Monoclinic PdAuAl2 from first principles

PdAuAl2 was derived from PdAuIn2 (P-3m1; itself a constructed crystal) by replacing In by Al, then relaxing it anew from a structure of space group C2/m.

r2SCAN: meta-GGA DFT (VASP), gave the structure
PET-MAD-S 1.6: machine-learned potential, relaxed for itself
TM: meta-GGA DFT (VASP), relaxed for itself

Computing times, on virtual CPUs of a shared Intel Xeon server
Method | k-points | One run
r2SCAN (VASP) | 13×6×13 | 3.2 min on 6 CPUs
r2SCAN+rVV10 (VASP) | 13×6×13 | 3.8 min on 6 CPUs
TM (VASP) | 13×6×13 | 3 min on 8 CPUs
HSE06 (VASP) | 10×6×10 | 72 min on 16 CPUs
PET-MAD-S 1.6 | n/a | 1.1 s on 1 CPU
One run is the wall time to compute the 8-atom cell from scratch, at fixed geometry with those k-points, plus any analysis of its bands, orbitals and charges, which differs between methods. HSE06 (VASP) takes its exact exchange from every second k-point along each axis.

TM is Tao and Mo's meta-GGA, which comes from an expansion of the density matrix. The density of states is a broadened average over interpolated bands, and can be 20% or more from the value at the Fermi level itself.

Property | Method and value
Formation energy (eV/atom) | r2SCAN gives −0.603, PET-MAD-S 1.6 gives −0.606, TM gives −0.514
Volume per atom (Å³) | r2SCAN gives 15.98, PET-MAD-S 1.6 gives 16.06, TM gives 15.66
Bulk modulus (GPa) | PET-MAD-S 1.6 gives 108
Density of states within 0.4 eV of E_F (states/eV per atom) | r2SCAN gives 0.31, TM gives 0.33

It has no band gap in r2SCAN. It has none in HSE06 either. RPA@r2SCAN in the program VASP has no result, as it didn't converge within the allowed steps. The force field EAM has no result, as it relaxes the crystal to another structure.

At 0 K, PET-MAD-S 1.6 finds no imaginary vibration in a supercell of 16 atoms.

The crystal is monoclinic (C2/m). Its primitive cell in extended XYZ format, in Å:
8
Lattice="0 3.1293 0 -1.5288 0 6.2703 6.4706 -1.5646 0.1763" pbc="T T T"
Pd 1.285 0 0.672
Pd 3.657 1.565 5.775
Al 1.678 0 5.159
Al 3.264 1.565 1.287
Al 5.688 0 1.482
Al -0.746 1.565 4.965
Au 3.85 0 3.309
Au 1.092 1.565 3.138